HfMo2Se4Te2 (Cm)

This crystal was built from ZrMo2Se4Te2 (Cm; itself made from MoSe2 by substitution) by replacing Zr by Hf.

Method
Structure relaxed by r2SCAN+rVV10 in our DFT code. Also run on that structure: the hybrid HSE06 (our DFT code) and the hybrid HISS (our DFT code). Relaxed separately: rVV10 (our DFT code).

Computing times, on virtual CPUs of a shared AMD EPYC server
Method | k-points | One run
r2SCAN+rVV10 (our DFT code) | 9×9×9 | 2.5 min on 4 CPUs
r2SCAN+rVV10 (VASP) | 9×9×9 | not given
rVV10 (our DFT code) | 9×9×9 | 3.2 min on 2 CPUs
r2SCAN (our DFT code) | 9×9×9 | 2.5 min on 2 CPUs
HISS (our DFT code) | 9×9×9 | 3.2 min on 16 CPUs
HSE06 (our DFT code) | 9×9×9 | 3.1 min on 16 CPUs
One run is the wall time to compute the 9-atom cell from scratch, at fixed geometry with those k-points, plus any analysis of its bands, orbitals and charges, which differs between methods.

HSE06 tends to make a metal's bands too wide and its moments too large, so a GGA is often nearer to measurement. HISS tends to make a metal's bands too wide and its moments too large, so a GGA is often nearer to measurement. HISS is a doubly range-separated hybrid on PBE, with exact exchange only at middle range. The density of states is a broadened average over interpolated bands, and can be 20% or more from the value at the Fermi level itself.

Structure
The crystal is monoclinic (Cm). Its primitive cell in JSON:
{"lattice_angstrom": [[0.0, 0.0, -3.4456], [-4.6069, -5.0915, 1.7228], [-7.6496, 4.9638, 1.7228]], "species": ["Se", "Se", "Se", "Se", "Hf", "Mo", "Mo", "Te", "Te"], "fractional": [[0.6644, 0.2434, 0.0853], [0.3245, 0.2493, 0.3998], [0.795, 0.7758, 0.8142], [0.0072, 0.2532, 0.7612], [0.7875, 0.0211, 0.5538], [0.1035, 0.9985, 0.2085], [0.4564, 0.0122, 0.9006], [0.431, 0.7247, 0.1373], [0.0958, 0.7187, 0.4729]]}

Properties
Property | Method and value
Formation energy (eV/atom) | r2SCAN+rVV10 gives −0.714, rVV10 gives −0.552
Volume per atom (Å³) | r2SCAN+rVV10 gives 23.67, rVV10 gives 24.35
Density of states at E_F (states/eV per atom) | r2SCAN+rVV10 gives 0.44, HSE06 gives 0.36, rVV10 gives 0.49, HISS gives 0.32

It has no band gap in r2SCAN+rVV10. It has none in HISS or HSE06 either.